Relaxed structures: Hf2TiNbN4

Biaxial strain was applied to Hf2TiNbN4 in the (001) plane. Positive strain is tensile. Indices refer to the conventional cell of the ordered crystal (Pmn21). On the hexagonal axes of the simpler crystal in which Ti and Hf aren't told apart, (001) is of the type {10-10}. The atoms and the rest of the lattice relaxed, so that the only stress is the imposed one.

Hf2TiNbN4 (Pmn21), relaxed in rSCAN (VASP):
{"group": "Pmn2_1", "cell": {"a": 3.045, "b": 10.779, "c": 5.264}, "sites": [["Hf", "2a", 0, 0.0012, 0.6669], ["Hf", "2a", 0, 0.2495, 0.3316], ["N", "2a", 0, 0.1265, 0.9972], ["N", "2a", 0, 0.375, 0.9959], ["N", "2a", 0, 0.6237, 0.0029], ["N", "2a", 0, 0.8737, 0.0029], ["Nb", "2a", 0, 0.4992, 0.666], ["Ti", "2a", 0, 0.7536, 0.3365]]}

Hf2TiNbN4 (Pmn21), -2% biaxial strain in the (001) plane, relaxed in PBE (VASP):
{"group": "Pmn2_1", "cell": {"a": 3.001, "b": 10.604, "c": 5.356}, "sites": [["Hf", "2a", 0, 0.0011, 0.6674], ["Hf", "2a", 0, 0.2499, 0.3312], ["N", "2a", 0, 0.1275, 0.9964], ["N", "2a", 0, 0.3755, 0.9946], ["N", "2a", 0, 0.6231, 0.004], ["N", "2a", 0, 0.873, 0.0039], ["Nb", "2a", 0, 0.4993, 0.6665], ["Ti", "2a", 0, 0.7532, 0.3359]]}

Hf2TiNbN4 (Pmn21), -2% biaxial strain in the (001) plane, relaxed in rSCAN (VASP):
{"group": "Pmn2_1", "cell": {"a": 2.984, "b": 10.563, "c": 5.325}, "sites": [["Hf", "2a", 0, 0.0011, 0.6672], ["Hf", "2a", 0, 0.2494, 0.3312], ["N", "2a", 0, 0.1269, 0.9966], ["N", "2a", 0, 0.3748, 0.9951], ["N", "2a", 0, 0.6238, 0.0034], ["N", "2a", 0, 0.8734, 0.0036], ["Nb", "2a", 0, 0.4992, 0.6664], ["Ti", "2a", 0, 0.7536, 0.3364]]}

Hf2TiNbN4 (Pmn21), -1% biaxial strain in the (001) plane, relaxed in PBE (VASP):
{"group": "Pmn2_1", "cell": {"a": 3.032, "b": 10.712, "c": 5.324}, "sites": [["Hf", "2a", 0, 0.0011, 0.6671], ["Hf", "2a", 0, 0.2499, 0.3316], ["N", "2a", 0, 0.1273, 0.9966], ["N", "2a", 0, 0.3756, 0.9951], ["N", "2a", 0, 0.623, 0.0038], ["N", "2a", 0, 0.8731, 0.0036], ["Nb", "2a", 0, 0.4993, 0.6662], ["Ti", "2a", 0, 0.7532, 0.3361]]}

Hf2TiNbN4 (Pmn21), -1% biaxial strain in the (001) plane, relaxed in rSCAN (VASP):
{"group": "Pmn2_1", "cell": {"a": 3.014, "b": 10.671, "c": 5.293}, "sites": [["Hf", "2a", 0, 0.0011, 0.6669], ["Hf", "2a", 0, 0.2494, 0.3316], ["N", "2a", 0, 0.1267, 0.9968], ["N", "2a", 0, 0.3749, 0.9955], ["N", "2a", 0, 0.6237, 0.0032], ["N", "2a", 0, 0.8736, 0.0032], ["Nb", "2a", 0, 0.4992, 0.6661], ["Ti", "2a", 0, 0.7536, 0.3366]]}

Hf2TiNbN4 (Pmn21), +1% biaxial strain in the (001) plane, relaxed in PBE (VASP):
{"group": "Pmn2_1", "cell": {"a": 3.093, "b": 10.929, "c": 5.265}, "sites": [["Hf", "2a", 0, 0.0011, 0.6669], ["Hf", "2a", 0, 0.25, 0.3315], ["N", "2a", 0, 0.1269, 0.997], ["N", "2a", 0, 0.376, 0.9961], ["N", "2a", 0, 0.6229, 0.0035], ["N", "2a", 0, 0.8733, 0.0029], ["Nb", "2a", 0, 0.4993, 0.6666], ["Ti", "2a", 0, 0.7533, 0.3355]]}

Hf2TiNbN4 (Pmn21), +1% biaxial strain in the (001) plane, relaxed in rSCAN (VASP):
{"group": "Pmn2_1", "cell": {"a": 3.075, "b": 10.887, "c": 5.237}, "sites": [["Hf", "2a", 0, 0.0012, 0.6671], ["Hf", "2a", 0, 0.2496, 0.3314], ["N", "2a", 0, 0.1262, 0.9975], ["N", "2a", 0, 0.3752, 0.9963], ["N", "2a", 0, 0.6238, 0.0027], ["N", "2a", 0, 0.8738, 0.0027], ["Nb", "2a", 0, 0.4992, 0.6662], ["Ti", "2a", 0, 0.7536, 0.3361]]}

Hf2TiNbN4 (Pmn21), +2% biaxial strain in the (001) plane, relaxed in PBE (VASP):
{"group": "Pmn2_1", "cell": {"a": 3.124, "b": 11.037, "c": 5.238}, "sites": [["Hf", "2a", 0, 0.0011, 0.6669], ["Hf", "2a", 0, 0.2501, 0.3311], ["N", "2a", 0, 0.1268, 0.9972], ["N", "2a", 0, 0.3762, 0.9967], ["N", "2a", 0, 0.6229, 0.0036], ["N", "2a", 0, 0.8733, 0.0025], ["Nb", "2a", 0, 0.4993, 0.6673], ["Ti", "2a", 0, 0.7533, 0.3347]]}

Hf2TiNbN4 (Pmn21), +2% biaxial strain in the (001) plane, relaxed in rSCAN (VASP):
{"group": "Pmn2_1", "cell": {"a": 3.106, "b": 10.995, "c": 5.21}, "sites": [["Hf", "2a", 0, 0.0012, 0.6672], ["Hf", "2a", 0, 0.2496, 0.3309], ["N", "2a", 0, 0.126, 0.9977], ["N", "2a", 0, 0.3754, 0.9969], ["N", "2a", 0, 0.6238, 0.0027], ["N", "2a", 0, 0.8738, 0.0024], ["Nb", "2a", 0, 0.4992, 0.667], ["Ti", "2a", 0, 0.7536, 0.3353]]}

Hf2TiNbN4 (Pmn21), +2% biaxial strain in the (001) plane, other dimensions held, relaxed in PBE (VASP):
{"group": "Pmn2_1", "cell": {"a": 3.124, "b": 11.037, "c": 5.294}, "sites": [["Hf", "2a", 0, 0.0014, 0.6672], ["Hf", "2a", 0, 0.2501, 0.3307], ["N", "2a", 0, 0.1266, 0.9975], ["N", "2a", 0, 0.3763, 0.9971], ["N", "2a", 0, 0.6228, 0.0029], ["N", "2a", 0, 0.8734, 0.0023], ["Nb", "2a", 0, 0.499, 0.6673], ["Ti", "2a", 0, 0.7536, 0.335]]}

Hf2TiNbN4 (Pmn21), +2% biaxial strain in the (001) plane, other dimensions held, relaxed in rSCAN (VASP):
{"group": "Pmn2_1", "cell": {"a": 3.106, "b": 10.995, "c": 5.264}, "sites": [["Hf", "2a", 0, 0.0015, 0.6673], ["Hf", "2a", 0, 0.2496, 0.3307], ["N", "2a", 0, 0.1259, 0.998], ["N", "2a", 0, 0.3755, 0.9971], ["N", "2a", 0, 0.6237, 0.002], ["N", "2a", 0, 0.8739, 0.0021], ["Nb", "2a", 0, 0.499, 0.6668], ["Ti", "2a", 0, 0.7538, 0.336]]}
